Relaxed structures: La5Sn3

In La5Sn3, every Sn atom was replaced by Ge, Sb or Pb. Each began in the structure of La5Sn3, and the atoms and the lattice relaxed within its symmetry.

La5Sn3 (P63/mcm), relaxed in PBE+D3(BJ) (CP2K):
{"group": "P6_3/mcm", "cell": {"a": 9.5, "c": 6.916}, "sites": [["La", "4d", "1/3", "2/3", 0], ["La", "6g", 0, 0.2446, 0.75], ["Sn", "6g", 0, 0.3928, 0.25]]}

La5Ge3 (P63/mcm), unstable to distortion according to a learned potential, relaxed in PBE (Quantum ESPRESSO):
{"group": "P6_3/mcm", "cell": {"a": 9.034, "c": 6.941}, "sites": [["Ge", "6g", 0, 0.3925, 0.25], ["La", "4d", "1/3", "2/3", 0], ["La", "6g", 0, 0.2475, 0.75]]}

La5Ge3 (P63/mcm), unstable to distortion according to a learned potential, relaxed in PBE+D3(BJ) (CP2K):
{"group": "P6_3/mcm", "cell": {"a": 9.013, "c": 6.835}, "sites": [["Ge", "6g", 0, 0.3927, 0.25], ["La", "4d", "1/3", "2/3", 0], ["La", "6g", 0, 0.2474, 0.75]]}

La5Sb3 (P63/mcm), relaxed in PBE+D3(BJ) (CP2K):
{"group": "P6_3/mcm", "cell": {"a": 9.498, "c": 6.602}, "sites": [["La", "4d", "1/3", "2/3", 0], ["La", "6g", 0, 0.2531, 0.75], ["Sb", "6g", 0, 0.3852, 0.25]]}

La5Pb3 (P63/mcm), relaxed in PBE+D3(BJ) (CP2K):
{"group": "P6_3/mcm", "cell": {"a": 9.56, "c": 6.972}, "sites": [["La", "4d", "1/3", "2/3", 0], ["La", "6g", 0, 0.2419, 0.75], ["Pb", "6g", 0, 0.3933, 0.25]]}

La5Pb3 (P63/mcm), held on the lattice of La5Sn3, relaxed in PBE (Quantum ESPRESSO):
{"group": "P6_3/mcm", "cell": {"a": 9.532, "c": 7.016}, "sites": [["La", "4d", "1/3", "2/3", 0], ["La", "6g", 0, 0.2418, 0.75], ["Pb", "6g", 0, 0.3935, 0.25]]}

La5Pb3 (P63/mcm), held on the lattice of La5Sn3, relaxed in PBE+D3(BJ) (CP2K):
{"group": "P6_3/mcm", "cell": {"a": 9.5, "c": 6.916}, "sites": [["La", "4d", "1/3", "2/3", 0], ["La", "6g", 0, 0.241, 0.75], ["Pb", "6g", 0, 0.394, 0.25]]}
